Computed properties of InGa4AsP4 (I-4)

This crystal was built from InGa4As5 (I-4; itself made from GaAs by substitution) by replacing 80% of the As by P in an ordered pattern.

Method
Structure relaxed by PBEsol in the program VASP. Also run on that structure: r2SCAN (GPAW). Relaxed separately: the machine-learned potential PET-OMat-S+D3(BJ).

Computing times, on virtual CPUs of a shared server
Method | k-points | One run
PBEsol (VASP) | 5×5×5 | not given
r2SCAN (GPAW) | 5×5×5 | 3.8 min on 2 CPUs
PET-OMat-S+D3(BJ) | n/a | under 1 s on 1 CPU
One run is the wall time to compute the 10-atom cell from scratch, at fixed geometry with those k-points, plus any analysis of its bands, orbitals and charges, which differs between methods.

The formation energy's elemental references include orthorhombic P.

Properties
Band gap (eV): PBEsol gives 1.24, r2SCAN gives 1.87
Formation energy (eV/atom): PBEsol gives −0.342, PET-OMat-S+D3(BJ) gives −0.335
Volume per atom (Å³): PBEsol gives 21.55, PET-OMat-S+D3(BJ) gives 21.69
Bulk modulus (GPa): PET-OMat-S+D3(BJ) gives 75
Harmonic-mean electron mass (m_e): PBEsol gives 0.081
Harmonic-mean hole mass (m_e): PBEsol gives 0.17

In PBEsol the gap is direct; the conduction edge is mainly Ga s and P s.

Stability
At 0 K, PET-OMat-S+D3(BJ) finds no imaginary vibration in a supercell of 80 atoms.

Structure
The crystal is tetragonal (I-4). Its primitive cell in POSCAR format:
InGa4AsP4
1.0
-4.3978 4.3978 2.7856
4.3978 -4.3978 2.7856
4.3978 4.3978 -2.7856
Ga As P In
4 1 4 1
Direct
0.907 0.7098 0.5987
0.6916 0.093 0.8027
0.2902 0.8889 0.1973
0.1111 0.3084 0.4013
0.75 0.25 0.5
0.5595 0.6613 0.6868
0.3387 0.0255 0.8982
0.1273 0.4405 0.1018
0.9745 0.8727 0.3132
0.5 0.5 0

In has 4 P at 2.53 Å; Ga has 1 As at 2.45 and 3 P at 2.36 Å.